Relaxed structures: CuInSnS4

In CuInSnS4, one S atom in 16 (next to 1 Cu, 2 In and 1 Sn) was replaced by As or Te. All runs used one cell of 28 atoms, in which the atoms and the lattice relaxed.

As substituting for S (next to 1 Cu, 2 In and 1 Sn) in CuInSnS4 (Imma), 1 in 16, relaxed in r2SCAN (VASP):
28
Lattice="0 -7.4115 0 -7.493 0 0.0083 0.0117 0 -10.5921" pbc="T T T"
In -0.028 -3.698 -10.565
In -0.028 -0.007 -10.565
S -1.862 -5.559 -10.503
Cu -3.731 -1.853 -9.327
Sn -5.616 -5.559 -7.96
S -3.702 -7.392 -7.917
S -0.025 -7.392 -7.907
Sn -1.856 -5.559 -7.895
S -3.702 -3.725 -7.917
S -0.025 -3.725 -7.907
Cu -0.011 -1.853 -6.494
S -5.578 -5.559 -5.395
S -1.92 -5.559 -5.337
In -3.749 -3.7 -5.304
In -3.749 -0.006 -5.304
S -5.588 -1.853 -5.197
S -1.918 -1.853 -5.217
Cu -7.482 -5.559 -4.07
S -3.732 -3.654 -2.655
S -0.002 -3.661 -2.669
Sn -1.849 -1.853 -2.685
S -3.732 -0.052 -2.655
S -0.002 -0.044 -2.669
Sn -5.632 -1.853 -2.631
Cu -3.663 -5.559 -1.313
S -1.835 -1.853 -0.097
As -5.609 -5.559 0.002
S -5.634 -1.853 -0.044

As substituting for S (next to 1 Cu, 2 In and 1 Sn) in CuInSnS4 (Imma), 1 in 16, relaxed in PBEsol (GPAW):
28
Lattice="0 -7.3502 0 -7.45 0 0.0091 0.0127 0 -10.5349" pbc="T T T"
In -0.034 -3.666 -10.503
In -0.034 -0.009 -10.503
S -1.853 -5.513 -10.45
Cu -3.701 -1.838 -9.275
S -3.681 -7.343 -7.876
S -0.021 -7.345 -7.863
Sn -5.581 -5.513 -7.922
S -3.681 -3.682 -7.876
S -0.021 -3.681 -7.863
Sn -1.843 -5.513 -7.846
Cu -0.012 -1.838 -6.463
S -5.554 -5.513 -5.36
S -1.904 -5.513 -5.295
In -3.732 -3.669 -5.275
In -3.732 -0.006 -5.275
S -5.566 -1.838 -5.173
S -1.904 -1.838 -5.202
Cu -7.436 -5.513 -4.038
Sn -1.836 -1.838 -2.676
S -3.709 -3.634 -2.641
S 0 -3.649 -2.649
Sn -5.601 -1.838 -2.612
S -3.709 -0.041 -2.641
S 0 -0.026 -2.649
Cu -3.622 -5.513 -1.328
S -1.837 -1.838 -0.09
As -5.567 -5.513 -0.016
S -5.6 -1.838 -0.027

Te substituting for S (next to 1 Cu, 2 In and 1 Sn) in CuInSnS4 (Imma), 1 in 16, relaxed in r2SCAN (VASP):
28
Lattice="0 -7.5002 0 -7.5414 0 0.0118 0.0166 0 -10.5739" pbc="T T T"
S -1.803 -5.625 -10.477
In -0.065 -3.694 -10.532
In -0.065 -0.056 -10.532
Cu -3.798 -1.875 -9.304
S -3.764 -7.462 -7.89
S -0.027 -7.457 -7.873
Sn -1.901 -5.625 -7.884
S -3.764 -3.788 -7.89
S -0.027 -3.793 -7.873
Sn -5.685 -5.625 -7.821
Cu 0.007 -1.875 -6.493
S -5.603 -5.625 -5.295
S -1.943 -5.625 -5.326
In -3.757 -3.732 -5.287
In -3.757 -0.018 -5.287
S -5.61 -1.875 -5.189
S -1.923 -1.875 -5.24
Cu -0.015 -5.625 -4.044
S -3.729 -3.668 -2.672
S -0.019 -3.688 -2.661
Sn -1.859 -1.875 -2.7
S -3.729 -0.082 -2.672
S -0.019 -0.062 -2.661
Sn -5.686 -1.875 -2.621
Cu -3.443 -5.625 -1.498
Te -5.566 -5.625 -0.057
S -5.729 -1.875 -0.053
S -1.904 -1.875 -0.085

Te substituting for S (next to 1 Cu, 2 In and 1 Sn) in CuInSnS4 (Imma), 1 in 16, relaxed in PBEsol (GPAW):
28
Lattice="0 -7.4478 0 -7.4945 0 0.0138 0.0195 0 -10.4999" pbc="T T T"
In -0.061 -3.665 -10.455
In -0.061 -0.059 -10.455
S -1.785 -5.586 -10.414
Cu -3.774 -1.862 -9.224
S -3.742 -7.422 -7.842
S -0.023 -7.417 -7.815
Sn -5.646 -5.586 -7.771
Sn -1.889 -5.586 -7.827
S -0.023 -3.755 -7.815
S -3.742 -3.749 -7.842
Cu 0.009 -1.862 -6.463
S -1.927 -5.586 -5.276
S -5.57 -5.586 -5.247
In -3.735 -3.705 -5.25
S -5.581 -1.862 -5.162
S -1.906 -1.862 -5.217
In -3.735 -0.019 -5.25
Cu -0.011 -5.586 -4.009
Sn -1.843 -1.862 -2.682
S -3.705 -3.651 -2.649
S -0.016 -3.68 -2.641
Sn -5.651 -1.862 -2.598
S -3.705 -0.073 -2.649
S -0.016 -0.044 -2.641
Cu -3.415 -5.586 -1.487
Te -5.527 -5.586 -0.07
S -1.903 -1.862 -0.076
S -5.688 -1.862 -0.035
